Relaxed structures: K2NaCl3

The Na and K atoms of K2NaCl3 were arranged in different patterns on the sites that they share. All patterns used one cell of 12 atoms with 6 of these sites, and the atoms and the lattice relaxed.

K2NaCl3 (P-3m1), P-3m1 order with 33% unlike pairs, relaxed in PBE (VASP):
{"group": "P-3m1", "cell": {"a": 4.335, "c": 10.727}, "sites": [["Cl", "1b", 0, 0, 0.5], ["Cl", "2d", "1/3", "2/3", 0.8562], ["K", "2d", "1/3", "2/3", 0.3221], ["Na", "1a", 0, 0, 0]]}

K2NaCl3 (P3m1), P3m1 order with 33% unlike pairs, relaxed in PBE (VASP):
{"group": "P3m1", "cell": {"a": 4.336, "c": 10.724}, "sites": [["Cl", "1a", 0, 0, 0.1667], ["Cl", "1b", "1/3", "2/3", 0.5228], ["Cl", "1c", "2/3", "1/3", 0.8105], ["K", "1b", "1/3", "2/3", 0.9888], ["K", "1c", "2/3", "1/3", 0.3445], ["Na", "1a", 0, 0, 0.6666]]}

K2NaCl3 (P-3m1), P-3m1 order with 17% unlike pairs, relaxed in PBE (VASP):
{"group": "P-3m1", "cell": {"a": 4.338, "c": 21.427}, "sites": [["Cl", "1a", 0, 0, 0], ["Cl", "1b", 0, 0, 0.5], ["Cl", "2d", "1/3", "2/3", 0.1438], ["Cl", "2d", "1/3", "2/3", 0.6781], ["K", "2c", 0, 0, 0.2329], ["K", "2d", "1/3", "2/3", 0.4109], ["Na", "2d", "1/3", "2/3", 0.9281]]}

K2NaCl3 (P-3m1), P3m1 order with 17% unlike pairs, relaxed in PBE (VASP):
{"group": "P-3m1", "cell": {"a": 4.339, "c": 21.424}, "sites": [["Cl", "1a", 0, 0, 0], ["Cl", "1b", 0, 0, 0.5], ["Cl", "2d", "1/3", "2/3", 0.178], ["Cl", "2d", "1/3", "2/3", 0.6438], ["K", "2c", 0, 0, 0.267], ["K", "2d", "1/3", "2/3", 0.911], ["Na", "2d", "1/3", "2/3", 0.4281]]}
